Relaxed structures: Ca2LaSbO6

Films of Ca2LaSbO6 with (001) faces were cut to different thicknesses. Each has the bulk's composition, and bare surfaces. The in-plane lattice was held at the bulk's, and all atoms relaxed.

Ca2LaSbO6 (P21/c), relaxed in HSE06:
{"group": "P2_1/c", "cell": {"a": 5.671, "b": 5.967, "c": 9.992, "beta": 124.3}, "sites": [["Ca", "4e", 0.2249, 0.0474, 0.7371], ["La", "2a", 0, 0, 0], ["O", "4e", 0.1643, 0.1713, 0.4541], ["O", "4e", 0.2523, 0.7249, 0.418], ["O", "4e", 0.3984, 0.0734, 0.2779], ["Sb", "2d", 0.5, 0, 0.5]]}

Ca2LaSbO6 (P21/c), relaxed in r2SCAN+D4:
{"group": "P2_1/c", "cell": {"a": 5.656, "b": 5.97, "c": 9.959, "beta": 124.25}, "sites": [["Ca", "4e", 0.2245, 0.0493, 0.7375], ["La", "2a", 0, 0, 0], ["O", "4e", 0.1624, 0.1708, 0.4533], ["O", "4e", 0.2517, 0.7244, 0.416], ["O", "4e", 0.4017, 0.0758, 0.2779], ["Sb", "2d", 0.5, 0, 0.5]]}

The (001) surface of Ca2LaSbO6 (P21/c), 4.1 Å film, relaxed in HSE06:
10
Lattice="5.6683 0 0 0 5.9647 0 0 0 16.9029" pbc="T T F"
Ca 5.613 2.893 6.755
O 2.022 3.564 6.764
O 4.048 1.537 7.549
O 4.461 4.096 8.27
La 5.621 0 8.451
Sb 2.787 2.982 8.451
O 1.113 1.869 8.633
O 1.526 4.427 9.354
O 3.551 2.401 10.139
Ca 5.629 3.072 10.148

The (001) surface of Ca2LaSbO6 (P21/c), 4.1 Å film, relaxed in PBEsol:
10
Lattice="5.6537 0 0 0 5.9621 0 0 0 16.9029" pbc="T T F"
Ca 5.597 2.885 6.759
O 2.01 3.575 6.754
O 4.045 1.514 7.544
O 4.474 4.083 8.275
La 5.607 0 8.451
Sb 2.78 2.981 8.451
O 1.086 1.879 8.628
O 1.515 4.448 9.359
O 3.549 2.387 10.149
Ca 5.616 3.077 10.144

The (001) surface of Ca2LaSbO6 (P21/c), 4.1 Å film, relaxed in r2SCAN:
10
Lattice="5.6744 0 0 0 5.983 0 0 0 16.9029" pbc="T T F"
Ca 5.617 2.901 6.746
O 2.019 3.599 6.766
O 4.041 1.539 7.535
O 4.477 4.097 8.282
La 5.627 0 8.451
Sb 2.79 2.991 8.451
O 1.102 1.886 8.621
O 1.539 4.444 9.368
O 3.561 2.384 10.137
Ca 5.637 3.082 10.157

The (001) surface of Ca2LaSbO6 (P21/c), 4.1 Å film, relaxed in r2SCAN+D4:
10
Lattice="5.6561 0 0 0 5.9723 0 0 0 16.9029" pbc="T T F"
Ca 5.594 2.897 6.74
O 2.007 3.611 6.772
O 4.02 1.534 7.523
O 4.467 4.085 8.287
La 5.609 0 8.451
Sb 2.781 2.986 8.451
O 1.094 1.887 8.616
O 1.542 4.438 9.38
O 3.554 2.362 10.131
Ca 5.623 3.075 10.163

The (001) surface of Ca2LaSbO6 (P21/c), 8.2 Å film, relaxed in HSE06:
20
Lattice="5.6683 0 0 0 5.9647 0 0 0 21.0163" pbc="T T F"
Ca 0.221 2.93 6.738
O 2.227 3.73 6.777
O 4.149 1.595 7.392
Sb 3.014 2.973 8.329
O 4.743 4.07 8.28
O 1.332 1.788 8.534
La 5.239 0.284 8.891
O 2.161 4.223 9.666
O 3.767 2.04 9.974
Ca 0.231 3.208 10.23
Ca 2.485 0.226 10.786
O 4.618 5.023 11.042
O 0.555 1.24 11.35
La 3.145 3.266 12.125
O 1.384 4.771 12.482
O 3.642 1.088 12.737
Sb 5.371 5.955 12.687
O 4.235 4.578 13.624
O 0.489 0.747 14.239
Ca 2.495 5.912 14.279

The (001) surface of Ca2LaSbO6 (P21/c), 8.2 Å film, relaxed in PBEsol:
20
Lattice="5.6537 0 0 0 5.9621 0 0 0 21.0163" pbc="T T F"
Ca 0.228 2.919 6.756
O 2.224 3.736 6.771
O 4.155 1.578 7.398
Sb 3.015 2.975 8.333
O 4.762 4.07 8.288
O 1.321 1.786 8.543
La 5.241 0.283 8.909
O 2.154 4.231 9.686
O 3.771 2.037 9.992
Ca 0.23 3.214 10.237
Ca 2.479 0.233 10.78
O 4.592 5.018 11.024
O 0.555 1.25 11.33
La 3.122 3.264 12.108
O 1.388 4.767 12.473
O 3.6 1.089 12.728
Sb 5.347 5.956 12.683
O 4.207 4.559 13.619
O 0.485 0.755 14.245
Ca 2.481 5.9 14.26

The (001) surface of Ca2LaSbO6 (P21/c), 8.2 Å film, relaxed in r2SCAN:
20
Lattice="5.6744 0 0 0 5.983 0 0 0 21.0163" pbc="T T F"
Ca 0.225 2.93 6.731
O 2.233 3.743 6.768
O 4.153 1.593 7.388
Sb 3.02 2.984 8.328
O 4.76 4.073 8.278
O 1.335 1.798 8.538
La 5.253 0.277 8.887
O 2.159 4.25 9.659
O 3.774 2.053 9.981
Ca 0.231 3.222 10.238
Ca 2.488 0.231 10.779
O 4.619 5.045 11.035
O 0.56 1.258 11.358
La 3.14 3.268 12.129
O 1.383 4.79 12.479
O 3.633 1.082 12.738
Sb 5.373 5.976 12.689
O 4.24 4.584 13.628
O 0.486 0.751 14.248
Ca 2.494 5.922 14.285

The (001) surface of Ca2LaSbO6 (P21/c), 8.2 Å film, relaxed in r2SCAN+D4:
20
Lattice="5.6561 0 0 0 5.9723 0 0 0 21.0163" pbc="T T F"
Ca 0.222 2.923 6.73
O 2.225 3.741 6.771
O 4.136 1.586 7.39
Sb 3.009 2.98 8.33
O 4.748 4.063 8.28
O 1.33 1.795 8.54
La 5.238 0.273 8.888
O 2.149 4.248 9.656
O 3.762 2.05 9.983
Ca 0.229 3.217 10.239
Ca 2.481 0.231 10.777
O 4.604 5.036 11.033
O 0.561 1.262 11.36
La 3.128 3.259 12.129
O 1.38 4.781 12.476
O 3.618 1.077 12.736
Sb 5.357 5.966 12.686
O 4.23 4.572 13.626
O 0.485 0.755 14.246
Ca 2.488 5.909 14.286

The (001) surface of Ca2LaSbO6 (P21/c), 12.3 Å film, relaxed in HSE06:
30
Lattice="5.6683 0 0 0 5.9647 0 0 0 25.1296" pbc="T T F"
Ca 0.045 2.8 6.744
O 2.093 3.462 6.65
O 4.027 1.504 7.659
O 4.562 4.031 8.146
Sb 2.852 3.024 8.364
La 5.525 0.038 8.595
O 1.237 1.863 8.691
O 1.825 4.536 9.25
O 3.499 2.471 10.219
Ca 0.06 3.224 10.313
Ca 2.659 0.27 10.621
O 4.887 5.453 10.768
O 0.896 1.588 11.791
O 1.561 4.925 12.235
Sb 5.597 0 12.565
La 2.763 2.982 12.565
O 3.965 1.039 12.894
O 4.63 4.377 13.338
O 0.639 0.512 14.362
Ca 2.867 5.695 14.508
Ca 5.467 2.741 14.817
O 2.027 3.493 14.911
O 3.701 1.428 15.879
O 4.289 4.102 16.438
La 0.001 5.927 16.535
Sb 2.674 2.941 16.766
O 0.964 1.934 16.984
O 1.499 4.461 17.471
Ca 5.482 3.165 18.386
O 3.433 2.503 18.479

The (001) surface of Ca2LaSbO6 (P21/c), 12.3 Å film, relaxed in PBEsol:
30
Lattice="5.6537 0 0 0 5.9621 0 0 0 25.1296" pbc="T T F"
O 2.078 3.467 6.659
Ca 0.046 2.775 6.77
O 4.023 1.479 7.683
O 4.578 4.021 8.162
Sb 2.849 3.024 8.381
La 5.537 0.024 8.607
O 1.219 1.866 8.712
O 1.818 4.553 9.278
O 3.5 2.467 10.25
Ca 0.059 3.22 10.322
Ca 2.665 0.278 10.634
O 4.862 5.427 10.762
O 0.899 1.597 11.776
O 1.58 4.926 12.242
Sb 5.583 0 12.565
La 2.756 2.981 12.565
O 3.932 1.036 12.888
O 4.613 4.365 13.353
O 0.65 0.535 14.368
Ca 2.848 5.684 14.495
Ca 5.453 2.742 14.807
O 2.012 3.496 14.88
O 3.694 1.409 15.852
O 4.294 4.096 16.418
La 5.629 5.938 16.522
Sb 2.664 2.938 16.748
O 0.934 1.941 16.968
O 1.489 4.483 17.447
Ca 5.466 3.187 18.36
O 3.434 2.495 18.47

The (001) surface of Ca2LaSbO6 (P21/c), 12.3 Å film, relaxed in r2SCAN:
30
Lattice="5.6744 0 0 0 5.983 0 0 0 25.1296" pbc="T T F"
O 2.105 3.493 6.65
Ca 0.058 2.813 6.736
O 4.034 1.512 7.639
O 4.592 4.04 8.158
Sb 2.867 3.039 8.365
La 5.524 0.054 8.608
O 1.244 1.877 8.686
O 1.844 4.553 9.268
O 3.527 2.457 10.215
Ca 0.07 3.243 10.31
Ca 2.663 0.274 10.624
O 4.873 5.439 10.781
O 0.893 1.585 11.761
O 1.567 4.939 12.237
Sb 5.603 0 12.565
La 2.766 2.991 12.565
O 3.965 1.044 12.892
O 4.639 4.397 13.369
O 0.659 0.543 14.349
Ca 2.87 5.709 14.506
Ca 5.462 2.74 14.819
O 2.005 3.526 14.914
O 3.688 1.43 15.862
O 4.289 4.106 16.444
La 0.008 5.929 16.522
Sb 2.665 2.944 16.765
O 0.94 1.943 16.972
O 1.499 4.471 17.49
Ca 5.475 3.17 18.394
O 3.427 2.49 18.48

The (001) surface of Ca2LaSbO6 (P21/c), 12.3 Å film, relaxed in r2SCAN+D4:
30
Lattice="5.6561 0 0 0 5.9723 0 0 0 25.1296" pbc="T T F"
Ca 0.054 2.805 6.74
O 2.096 3.495 6.661
O 4.015 1.506 7.644
O 4.582 4.029 8.168
Sb 2.858 3.035 8.375
La 5.507 0.054 8.614
O 1.237 1.875 8.696
O 1.842 4.548 9.28
O 3.52 2.449 10.222
Ca 0.07 3.239 10.317
Ca 2.655 0.276 10.63
O 4.856 5.426 10.784
O 0.887 1.586 11.761
O 1.567 4.934 12.239
Sb 5.585 0 12.565
La 2.757 2.986 12.565
O 3.947 1.039 12.89
O 4.627 4.386 13.368
O 0.658 0.546 14.346
Ca 2.859 5.696 14.5
Ca 5.444 2.733 14.812
O 1.995 3.523 14.908
O 3.672 1.424 15.849
O 4.277 4.097 16.434
La 0.008 5.918 16.515
Sb 2.657 2.937 16.755
O 0.932 1.943 16.962
O 1.5 4.467 17.486
Ca 5.46 3.168 18.39
O 3.419 2.477 18.468

The (001) surface of Ca2LaSbO6 (P21/c), 16.5 Å film, relaxed in HSE06:
40
Lattice="5.6683 0 0 0 5.9647 0 0 0 29.243" pbc="T T F"
Ca 0.228 2.968 6.747
O 2.174 3.845 6.905
O 4.089 1.657 7.293
O 4.745 4.051 8.281
Sb 3.014 2.976 8.385
O 1.34 1.793 8.582
La 5.252 0.282 8.679
O 2.232 4.157 9.788
O 3.859 1.993 9.954
Ca 0.18 3.268 10.319
Ca 2.649 0.187 10.81
O 4.963 5.386 10.85
O 0.919 1.597 11.877
La 2.892 3.063 12.356
O 1.576 4.953 12.421
Sb 5.575 5.961 12.664
O 3.908 1.028 12.874
O 4.615 4.33 13.306
O 0.494 0.439 14.495
Ca 2.741 5.713 14.501
Ca 5.596 2.731 14.742
O 2.175 3.421 14.748
O 3.722 1.347 15.937
O 4.429 4.01 16.369
Sb 2.761 2.978 16.579
O 1.093 1.971 16.822
La 5.445 0.081 16.887
O 1.749 4.579 17.366
O 3.374 2.404 18.393
Ca 0.02 3.169 18.433
Ca 2.489 0.286 18.924
O 4.478 4.975 19.289
O 0.437 1.175 19.455
La 3.085 3.264 20.564
O 1.328 4.775 20.661
Sb 5.322 5.959 20.858
O 3.592 1.069 20.962
O 4.248 4.64 21.95
O 0.495 0.862 22.338
Ca 2.441 5.951 22.496

The (001) surface of Ca2LaSbO6 (P21/c), 16.5 Å film, relaxed in PBEsol:
40
Lattice="5.6537 0 0 0 5.9621 0 0 0 29.243" pbc="T T F"
Ca 0.24 2.955 6.785
O 2.176 3.851 6.919
O 4.098 1.639 7.323
O 4.768 4.051 8.309
Sb 3.018 2.98 8.412
O 1.33 1.792 8.614
La 5.252 0.28 8.721
O 2.223 4.169 9.824
O 3.865 1.994 10.002
Ca 0.186 3.271 10.346
Ca 2.637 0.198 10.827
O 4.911 5.359 10.867
O 0.921 1.605 11.872
La 2.896 3.07 12.34
O 1.574 4.941 12.423
Sb 5.553 5.959 12.683
O 3.871 1.034 12.886
O 4.588 4.32 13.34
O 0.507 0.449 14.517
Ca 2.731 5.704 14.503
Ca 5.585 2.723 14.74
O 2.155 3.43 14.726
O 3.727 1.339 15.902
O 4.444 4.015 16.357
Sb 2.763 2.978 16.56
O 1.087 1.96 16.82
La 5.419 0.089 16.903
O 1.741 4.586 17.37
O 3.405 2.377 18.376
Ca 0.025 3.179 18.416
Ca 2.476 0.29 18.897
O 4.451 4.976 19.241
O 0.439 1.188 19.419
La 3.063 3.261 20.522
O 1.331 4.773 20.629
Sb 5.297 5.961 20.831
O 3.547 1.069 20.934
O 4.218 4.62 21.92
O 0.486 0.87 22.324
Ca 2.421 5.936 22.458

The (001) surface of Ca2LaSbO6 (P21/c), 16.5 Å film, relaxed in r2SCAN:
40
Lattice="5.6744 0 0 0 5.983 0 0 0 29.243" pbc="T T F"
Ca 0.239 2.958 6.746
O 2.192 3.837 6.885
O 4.104 1.646 7.313
O 4.771 4.055 8.281
Sb 3.028 2.99 8.389
O 1.352 1.802 8.602
La 5.273 0.271 8.701
O 2.224 4.203 9.763
O 3.865 2.025 9.983
Ca 0.192 3.281 10.328
Ca 2.639 0.206 10.803
O 4.922 5.375 10.866
O 0.905 1.597 11.859
La 2.916 3.087 12.335
O 1.562 4.959 12.405
Sb 5.57 5.979 12.671
O 3.895 1.032 12.875
O 4.612 4.35 13.341
O 0.504 0.451 14.496
Ca 2.738 5.728 14.504
Ca 5.608 2.736 14.739
O 2.168 3.442 14.747
O 3.734 1.358 15.902
O 4.451 4.023 16.368
Sb 2.775 2.987 16.572
O 1.109 1.967 16.838
La 5.43 0.095 16.908
O 1.766 4.589 17.384
O 3.424 2.383 18.377
Ca 0.033 3.198 18.44
Ca 2.479 0.289 18.915
O 4.481 5.016 19.26
O 0.447 1.212 19.48
La 3.072 3.262 20.542
O 1.32 4.794 20.641
Sb 5.318 5.982 20.854
O 3.575 1.063 20.962
O 4.242 4.637 21.93
O 0.479 0.845 22.358
Ca 2.432 5.95 22.497

The (001) surface of Ca2LaSbO6 (P21/c), 16.5 Å film, relaxed in r2SCAN+D4:
40
Lattice="5.6561 0 0 0 5.9723 0 0 0 29.243" pbc="T T F"
Ca 0.235 2.948 6.759
O 2.183 3.832 6.899
O 4.086 1.637 7.331
O 4.758 4.044 8.295
Sb 3.016 2.986 8.404
O 1.347 1.797 8.623
La 5.257 0.266 8.718
O 2.211 4.204 9.77
O 3.852 2.025 10.001
Ca 0.19 3.275 10.344
Ca 2.624 0.211 10.812
O 4.896 5.361 10.878
O 0.896 1.598 11.869
La 2.91 3.084 12.338
O 1.555 4.95 12.409
Sb 5.548 5.969 12.679
O 3.875 1.029 12.883
O 4.597 4.341 13.35
O 0.503 0.449 14.501
Ca 2.727 5.716 14.507
Ca 5.592 2.729 14.736
O 2.16 3.435 14.742
O 3.722 1.354 15.893
O 4.444 4.015 16.36
Sb 2.771 2.982 16.564
O 1.108 1.964 16.834
La 5.409 0.098 16.905
O 1.767 4.584 17.374
O 3.423 2.375 18.365
Ca 0.039 3.197 18.431
Ca 2.473 0.289 18.899
O 4.467 5.011 19.242
O 0.452 1.218 19.473
La 3.062 3.252 20.525
O 1.316 4.783 20.62
Sb 5.303 0 20.839
O 3.561 1.058 20.948
O 4.233 4.623 21.912
O 0.479 0.845 22.344
Ca 2.428 5.934 22.484
